Computed properties of RhCuZn4 (C2/m)

This crystal was derived from PdCuZn4 (C2/m) by replacing Pd by Rh.

r2SCAN: meta-GGA DFT (our DFT code), gave the structure
PBEsol: plane-wave DFT (our DFT code), relaxed for itself
PET-OMAD-S: machine-learned potential, relaxed for itself
BEEF-vdW: plane-wave DFT (VASP), relaxed for itself

Computing times, on virtual CPUs of a shared AMD EPYC server
Method | k-points | One run
r2SCAN (our DFT code) | 11×11×7 | 88 s on 1 CPU
PBEsol (our DFT code) | 11×11×7 | 46 s on 1 CPU
BEEF-vdW (VASP) | 11×11×7 | not given
r2SCAN+SOC (our DFT code) | 11×11×7 | 2.7 min on 2 CPUs
PET-OMAD-S | n/a | under 1 s on 1 CPU
One run is the wall time to compute the 6-atom cell from scratch, at fixed geometry with those k-points, plus any analysis of its bands, orbitals and charges, which differs between methods.

BEEF-vdW is a GGA with nonlocal correlation for dispersion forces, fitted with surface chemistry in mind. The density of states is a broadened average over interpolated bands, and can be 20% or more from the value at the Fermi level itself.

The crystal is monoclinic (C2/m). Its primitive cell in fractional coordinates:
a, b, c = 4.643, 4.643, 5.37 Å; α, β, γ = 107.77°, 107.77°, 46.53°
Cu 0 0 0.5
Zn 0.3365 0.3365 0.1685
Zn 0.6635 0.6635 0.8315
Zn 0.3361 0.3361 0.6673
Zn 0.6639 0.6639 0.3327
Rh 0 0 0

Property | r2SCAN | PBEsol | PET-OMAD-S | BEEF-vdW
Formation energy (eV/atom) | −0.225 | −0.206 | −0.239 | −0.197
Volume per atom (Å³) | 13.21 | 13.04 | 13.01 | 14.14
Bulk modulus (GPa) | 138 | 142 | 132 | n/a
Density of states at E_F (states/eV per atom) | 0.32 | 0.34 | n/a | 0.36
Shear modulus (GPa) | 41 | 39 | 40 | n/a
Debye temperature from elasticity (K) | 304 | 296 | 298 | n/a
Highest phonon at Γ (cm⁻¹) | n/a | 224 | 226 | n/a

It has no band gap in r2SCAN.

At 0 K, PBEsol finds no imaginary vibration at the zone centre.